Crystal record: LaInS2 (R3m)

The starting structure is a calculated one from the Alexandria database (agm005114209).

We optimised the atoms and lattice with plane-wave HSE06 in VASP, keeping the symmetry. We then ran RPA@r2SCAN (VASP) on the result. For comparison we relaxed it with r2SCAN (VASP).

Computing times, on virtual CPUs of a shared Intel Xeon server
Method | k-points | One run
HSE06 (VASP) | 5×5×5 | 5.5 min on 8 CPUs
r2SCAN (VASP) | 8×8×8 | 2.6 min on 1 CPU
r2SCAN+rVV10 (VASP) | 8×8×8 | 4.4 min on 1 CPU
SCAN0 (VASP) | 4×4×4 | 2.3 min on 16 CPUs
RPA@r2SCAN (VASP) | n/a | 25 min on 16 CPUs
One run is the wall time to compute the 4-atom cell from scratch, at fixed geometry with those k-points, plus any analysis of its bands, orbitals and charges, which differs between methods. Semilocal runs correct the energies, forces and stresses of HSE06 (VASP) and SCAN0 (VASP) for a coarse k-mesh, and a single run's time leaves them out. The RPA's time for a cell covers about twenty starts of its program, on the primitive cell and several k-meshes, which count as one run.

The formation energy's elemental references include the S8 molecule. The RPA's numerical error is about 5 meV per atom in a crystal with a clear gap and 15 in one without, or at times three times that, so it doesn't resolve smaller differences.

The crystal is trigonal (R3m). Its primitive cell in extended XYZ format, in Å:
4
Lattice="-4.2484 0 0 2.1242 -3.6792 0 2.1242 1.2264 7.5416" pbc="T T T"
S 2.124 -1.226 6.127
S -2.124 -1.226 1.665
In 0 -2.453 3.607
La 0 0 0.003

At 0 K, PBEsol in the program VASP finds it unstable, with imaginary vibration at the zone centre (down to 26i cm⁻¹), though PBEsol in the program GPAW finds no imaginary vibration at the zone centre.

Property | HSE06 | r2SCAN | RPA@r2SCAN
Band gap (eV) | 2.09 | 1.74 | n/a
Formation energy (eV/atom) | −1.536 | −1.622 | −1.612
Volume per atom (Å³) | 29.47 | 29.35 | n/a
Harmonic-mean electron mass (m_e) | n/a | 1.478 | n/a
Harmonic-mean hole mass (m_e) | n/a | 0.44 | n/a

In HSE06 the gap is indirect. VdW-DF2 in the program VASP disagrees on the harmonic-mean electron mass, giving 2.586 m_e. SCAN0 typically makes a semiconductor's gap 0.7 eV too wide. The hybrid SCAN0 in the program VASP disagrees on the band gap, giving 2.94 eV.